Relaxed structures: Si8C7Ge

A uniaxial stress strained Si8C7Ge along [001]. Positive strain is tensile. Indices refer to the conventional cell of the ordered crystal (Pm). The atoms and the rest of the lattice relaxed, so that the only stress is the imposed one.

Si8C7Ge (Pm), relaxed in PBE:
{"group": "Pm", "cell": {"a": 7.659, "b": 3.149, "c": 7.668, "beta": 92.91}, "sites": [["C", "1a", 0.3958, 0, 0.7338], ["C", "1a", 0.4676, 0, 0.1432], ["C", "1a", 0.9828, 0, 0.6534], ["C", "1b", 0.1554, 0.5, 0.9689], ["C", "1b", 0.2476, 0.5, 0.4091], ["C", "1b", 0.6353, 0.5, 0.4873], ["C", "1b", 0.7202, 0.5, 0.8775], ["Ge", "1a", 0.8969, 0, 0.2362], ["Si", "1a", 0.1147, 0, 0.4459], ["Si", "1a", 0.1732, 0, 0.8328], ["Si", "1a", 0.5801, 0, 0.915], ["Si", "1a", 0.6294, 0, 0.3446], ["Si", "1b", 0.3261, 0.5, 0.1673], ["Si", "1b", 0.4222, 0.5, 0.5962], ["Si", "1b", 0.832, 0.5, 0.6581], ["Si", "1b", 0.9207, 0.5, 0.0307]]}

Si8C7Ge (Pm), +0.75% uniaxial strain along [001], relaxed in PBE:
{"group": "Pm", "cell": {"a": 7.643, "b": 3.146, "c": 7.726, "beta": 92.97}, "sites": [["C", "1a", 0.3958, 0, 0.7337], ["C", "1a", 0.4677, 0, 0.1434], ["C", "1a", 0.9831, 0, 0.6531], ["C", "1b", 0.1554, 0.5, 0.9687], ["C", "1b", 0.2477, 0.5, 0.4091], ["C", "1b", 0.6354, 0.5, 0.4875], ["C", "1b", 0.7204, 0.5, 0.8772], ["Ge", "1a", 0.8969, 0, 0.2358], ["Si", "1a", 0.1143, 0, 0.446], ["Si", "1a", 0.1732, 0, 0.8326], ["Si", "1a", 0.58, 0, 0.9149], ["Si", "1a", 0.6295, 0, 0.345], ["Si", "1b", 0.3259, 0.5, 0.1674], ["Si", "1b", 0.4221, 0.5, 0.5962], ["Si", "1b", 0.832, 0.5, 0.6584], ["Si", "1b", 0.9206, 0.5, 0.031]]}

Si8C7Ge (Pm), +1.5% uniaxial strain along [001], relaxed in PBE:
{"group": "Pm", "cell": {"a": 7.627, "b": 3.144, "c": 7.783, "beta": 93.02}, "sites": [["C", "1a", 0.3959, 0, 0.7336], ["C", "1a", 0.4678, 0, 0.1436], ["C", "1a", 0.9833, 0, 0.6528], ["C", "1b", 0.1554, 0.5, 0.9684], ["C", "1b", 0.2477, 0.5, 0.4092], ["C", "1b", 0.6355, 0.5, 0.4878], ["C", "1b", 0.7207, 0.5, 0.877], ["Ge", "1a", 0.897, 0, 0.2354], ["Si", "1a", 0.1139, 0, 0.4461], ["Si", "1a", 0.1731, 0, 0.8325], ["Si", "1a", 0.5799, 0, 0.9148], ["Si", "1a", 0.6295, 0, 0.3453], ["Si", "1b", 0.3257, 0.5, 0.1675], ["Si", "1b", 0.422, 0.5, 0.5961], ["Si", "1b", 0.832, 0.5, 0.6588], ["Si", "1b", 0.9205, 0.5, 0.0312]]}

Si8C7Ge (Pm), +2.25% uniaxial strain along [001], relaxed in PBE:
{"group": "Pm", "cell": {"a": 7.612, "b": 3.142, "c": 7.841, "beta": 93.07}, "sites": [["C", "1a", 0.396, 0, 0.7335], ["C", "1a", 0.4679, 0, 0.1438], ["C", "1a", 0.9835, 0, 0.6526], ["C", "1b", 0.1555, 0.5, 0.9681], ["C", "1b", 0.2477, 0.5, 0.4094], ["C", "1b", 0.6357, 0.5, 0.488], ["C", "1b", 0.721, 0.5, 0.8768], ["Ge", "1a", 0.8971, 0, 0.235], ["Si", "1a", 0.1135, 0, 0.4462], ["Si", "1a", 0.1731, 0, 0.8323], ["Si", "1a", 0.5798, 0, 0.9146], ["Si", "1a", 0.6295, 0, 0.3457], ["Si", "1b", 0.3255, 0.5, 0.1676], ["Si", "1b", 0.4219, 0.5, 0.5961], ["Si", "1b", 0.832, 0.5, 0.6591], ["Si", "1b", 0.9204, 0.5, 0.0313]]}

Si8C7Ge (Pm), +2.25% uniaxial strain along [001], other dimensions held, relaxed in PBE:
{"group": "Pm", "cell": {"a": 7.66, "b": 3.149, "c": 7.841, "beta": 92.97}, "sites": [["C", "1a", 0.3959, 0, 0.7336], ["C", "1a", 0.4679, 0, 0.1438], ["C", "1a", 0.9835, 0, 0.6526], ["C", "1b", 0.1552, 0.5, 0.9683], ["C", "1b", 0.2476, 0.5, 0.4095], ["C", "1b", 0.6353, 0.5, 0.488], ["C", "1b", 0.7212, 0.5, 0.877], ["Ge", "1a", 0.8969, 0, 0.2352], ["Si", "1a", 0.1135, 0, 0.4459], ["Si", "1a", 0.1732, 0, 0.8323], ["Si", "1a", 0.58, 0, 0.9144], ["Si", "1a", 0.6297, 0, 0.3455], ["Si", "1b", 0.3258, 0.5, 0.1675], ["Si", "1b", 0.4218, 0.5, 0.5959], ["Si", "1b", 0.832, 0.5, 0.659], ["Si", "1b", 0.9204, 0.5, 0.0313]]}
